RuYF6 (R-3m)

This crystal was built from RuAuF6 (R-3m) by replacing Au by Y.

Method
We optimised the atoms and lattice with plane-wave r2SCAN in our DFT code, keeping the symmetry. For comparison we relaxed it with PBEsol (our DFT code) and the machine-learned potential SevenNet-0.

Computing times, on virtual CPUs of a shared AMD EPYC server
Method | k-points | One run
r2SCAN (our DFT code) | 9×9×9 | 80 s on 1 CPU
r2SCAN (GPAW) | 9×9×9 | not given
PBEsol (our DFT code) | 9×9×9 | 45 s on 1 CPU
r2SCAN (our DFT code, second run) | 9×9×9 | 44 s on 1 CPU
HSE06 (VASP) | 5×5×5 | not given
SevenNet-0 | n/a | under 1 s on 1 CPU
PBEsol+DMFT (w2dynamics) | 10×10×10 | not given
One run is the wall time to compute the 8-atom cell from scratch, at fixed geometry with those k-points, plus any analysis of its bands, orbitals and charges, which differs between methods. DMFT's k-points and times are for primitive cells, which can have fewer atoms, and one run covers its bands and all the iterations of its loop.

A machine-learned potential finds that this structure, once disturbed, distorts and gains at least 158 meV per atom. r2SCAN often misses the gap of magnetic compounds like this one. The density of states is a broadened average over interpolated bands, and can be 20% or more from the value at the Fermi level itself. Bulk RuYF6 was computed with parallel spins. At its relaxed geometry under PBEsol, the lower of two antiparallel starts ends within 15 meV per magnetic atom, so the true order is left open.

Structure
The crystal is trigonal (R-3m). Its primitive cell in POSCAR format:
RuYF6
1.0
3.3763 1.9493 2.3589
-3.3763 1.9493 2.3589
0 -3.8986 2.3589
F Ru Y
6 1 1
Direct
0.812 0.4369 0.812
0.188 0.5631 0.188
0.812 0.812 0.4369
0.188 0.188 0.5631
0.4369 0.812 0.812
0.5631 0.188 0.188
0.5 0.5 0.5
0 0 0

Stability
At 0 K, PBEsol finds it unstable against strain.

Properties
Method | Formation energy (eV/atom) | Spin moment per atom (μB) | Volume per atom (Å³) | Density of states at E_F (states/eV per atom)
r2SCAN | −2.923 | 0.12 | 11.64 | 0.68
PBEsol | −2.600 | 0.12 | 11.48 | 0.86
SevenNet-0 | −2.572 | n/a | 11.89 | n/a

It has no band gap in r2SCAN, and the states at the Fermi level are mainly Ru d. The hybrid HISS in our DFT code has no result, as its electronic state failed the program's own checks. The hybrid HSE06 in our DFT code has no result, as its electronic state failed the program's own checks. Dynamical mean-field theory (PBEsol+DMFT in w2dynamics; U = 4.8 eV and J = 0.62 eV on Ru d; a static U of 12 eV on F p) describes the paramagnet at 600 K. Such results depend on U and J, and a gap is typically 0.6 eV off. The paramagnet is an insulator, whose states are 88% Ru d just below the gap and 94% just above. It has a gap of about 2.6 eV and unscreened d moments of up to 1.0 μB.